Relaxed structures: W3MoS2Se6

One point defect at a time was put into W3MoS2Se6: Se vacancy (site 2 of 3); S interstitial; Mo interstitial. The perfect cell has 36 atoms. Its lattice was held, and the atoms relaxed.

W3MoS2Se6 (P-6m2), relaxed in r2SCAN+rVV10:
{"group": "P-6m2", "cell": {"a": 3.267, "c": 25.973}, "sites": [["Mo", "1b", 0, 0, 0.5], ["S", "2g", 0, 0, 0.3135], ["Se", "2g", 0, 0, 0.19], ["Se", "2i", "2/3", "1/3", 0.0646], ["Se", "2i", "2/3", "1/3", 0.4357], ["W", "1a", 0, 0, 0], ["W", "2i", "2/3", "1/3", 0.255]]}

A neutral Se vacancy (site 2 of 3) in W3MoS2Se6 (P-6m2), 36-atom cell, relaxed in r2SCAN+rVV10:
{"group": "P31m", "cell": {"a": 5.658, "c": 25.973}, "sites": [["Mo", "1a", 0, 0, 0.4998], ["Mo", "2b", "1/3", "2/3", 0.4998], ["S", "1a", 0, 0, 0.3134], ["S", "1a", 0, 0, 0.6868], ["S", "2b", "1/3", "2/3", 0.312], ["S", "2b", "1/3", "2/3", 0.6868], ["Se", "1a", 0, 0, 0.8102], ["Se", "2b", "1/3", "2/3", 0.1894], ["Se", "2b", "1/3", "2/3", 0.8102], ["Se", "3c", 0, 0.3328, 0.0654], ["Se", "3c", 0, 0.3333, 0.5642], ["Se", "3c", 0, 0.3334, 0.4355], ["Se", "3c", 0, 0.3335, 0.9362], ["W", "1a", 0, 0, 0.0007], ["W", "2b", "1/3", "2/3", 0.0008], ["W", "3c", 0, 0.3225, 0.2542], ["W", "3c", 0, 0.3333, 0.7452]]}

A neutral Se vacancy (site 2 of 3) in W3MoS2Se6 (P-6m2), 36-atom cell, relaxed in rVV10:
{"group": "P31m", "cell": {"a": 5.744, "c": 26.012}, "sites": [["Mo", "1a", 0, 0, 0.4997], ["Mo", "2b", "1/3", "2/3", 0.4997], ["S", "1a", 0, 0, 0.3144], ["S", "1a", 0, 0, 0.6858], ["S", "2b", "1/3", "2/3", 0.3127], ["S", "2b", "1/3", "2/3", 0.6858], ["Se", "1a", 0, 0, 0.8111], ["Se", "2b", "1/3", "2/3", 0.1884], ["Se", "2b", "1/3", "2/3", 0.8111], ["Se", "3c", 0, 0.3327, 0.0667], ["Se", "3c", 0, "1/3", 0.5651], ["Se", "3c", 0, 0.3333, 0.4344], ["Se", "3c", 0, 0.3335, 0.9352], ["W", "1a", 0, 0, 0.0008], ["W", "2b", "1/3", "2/3", 0.001], ["W", "3c", 0, 0.3219, 0.2542], ["W", "3c", 0, 0.3333, 0.7449]]}

A neutral S interstitial in W3MoS2Se6 (P-6m2), 36-atom cell, relaxed in r2SCAN+rVV10:
37
Lattice="0 5.6578 0 -4.8998 -2.8289 0 0 0 25.9734" pbc="T T T"
Se -1.374 -0.783 1.109
Se -4.631 -0.778 1.224
Se -2.997 2.051 1.224
Se -0.61 5.299 3.589
Se -3.499 -0.154 5.439
Se -1.874 2.688 5.439
S -0.242 5.507 5.745
W -3.465 1.713 7.156
W -0.239 1.785 7.156
W -1.908 4.546 7.17
S -3.505 -0.144 8.684
S -1.868 2.678 8.684
S -0.229 5.515 8.655
Se -3.36 1.831 11.53
Se -0.093 1.83 11.53
Se -1.725 4.66 11.529
Mo -3.355 -0.053 13.187
Mo -1.722 2.776 13.187
Mo -0.089 5.605 13.189
Se -3.351 1.835 14.847
Se -0.085 1.836 14.847
Se -1.718 4.664 14.847
S -4.774 -2.753 17.709
S -3.142 0.076 17.709
S -1.508 2.904 17.709
W -4.771 -0.865 19.218
W -1.505 -0.865 19.217
W -3.138 1.964 19.218
Se -4.768 -2.749 20.896
Se -3.133 0.08 20.895
Se -1.5 2.911 20.895
Se -4.637 -0.783 23.812
Se -3.005 2.047 23.813
Se -1.373 -0.783 23.857
W -4.598 -2.645 25.496
W -3.04 0.188 25.494
W -1.366 2.945 25.494

A neutral Mo interstitial in W3MoS2Se6 (P-6m2), 36-atom cell, spin-polarized, relaxed in r2SCAN+rVV10:
37
Lattice="0 5.6578 0 -4.8998 -2.8289 0 0 0 25.9734" pbc="T T T"
Se -3.266 1.862 1.606
Se 0 1.863 1.605
Se -1.634 4.691 1.606
Se -3.289 -1.025 4.951
Se -1.61 1.804 4.951
Se 0 4.673 4.951
W -3.266 0.874 6.632
W -1.634 3.703 6.632
W 0 0.873 6.68
S -3.226 -0.99 8.176
S -1.674 1.839 8.176
S 0 4.596 8.171
Mo 0 0.863 9.616
Se -1.694 -0.13 11.212
Se -3.206 2.699 11.212
Se 0 2.804 11.221
Mo -3.264 0.846 12.935
Mo 0 0.844 12.869
Mo -1.635 3.675 12.935
Se -1.61 -0.085 14.585
Se -3.29 2.744 14.585
Se 0 2.702 14.584
S -3.266 0.095 17.8
S 0 0.095 17.803
S -1.633 2.924 17.8
W -1.633 -0.849 19.319
W -3.267 1.98 19.319
W 0 1.979 19.319
Se -3.267 0.091 21.006
Se 0 0.091 21.007
Se -1.633 2.92 21.006
Se -3.267 1.865 24.225
Se 0 1.865 24.224
Se -1.633 4.694 24.225
W -3.267 -0.023 25.901
W -1.633 2.806 25.901
W 0 5.636 25.903

A neutral Mo interstitial in W3MoS2Se6 (P-6m2), 36-atom cell, spin-polarized, relaxed in rVV10:
37
Lattice="0 5.7437 0 -4.9742 -2.8719 0 0 0 26.0119" pbc="T T T"
Se -3.316 1.876 1.63
Se 0 1.876 1.628
Se -1.659 4.748 1.63
Se -3.337 -1.026 4.893
Se -1.637 1.846 4.893
Se 0 4.756 4.893
W -3.316 0.9 6.608
W -1.659 3.772 6.608
W 0 0.9 6.652
S -3.275 -0.992 8.174
S -1.699 1.88 8.174
S 0 4.678 8.169
Mo 0 0.887 9.633
Se -1.726 -0.125 11.242
Se -3.248 2.747 11.242
Se 0 2.866 11.25
Mo 0 0.867 12.927
Mo -3.314 0.869 13.001
Mo -1.66 3.741 13.001
Se -1.633 -0.075 14.677
Se -3.341 2.797 14.677
Se 0 2.752 14.676
S -3.316 0.085 17.809
S 0 0.085 17.812
S -1.658 2.957 17.809
W -1.658 -0.873 19.346
W -3.316 1.999 19.346
W 0 1.998 19.345
Se -3.316 0.081 21.066
Se 0 0.082 21.066
Se -1.658 2.953 21.066
Se -3.316 1.88 24.224
Se 0 1.879 24.223
Se -1.658 4.752 24.224
W -3.317 -0.038 25.932
W -1.657 2.834 25.932
W 0 5.707 25.933
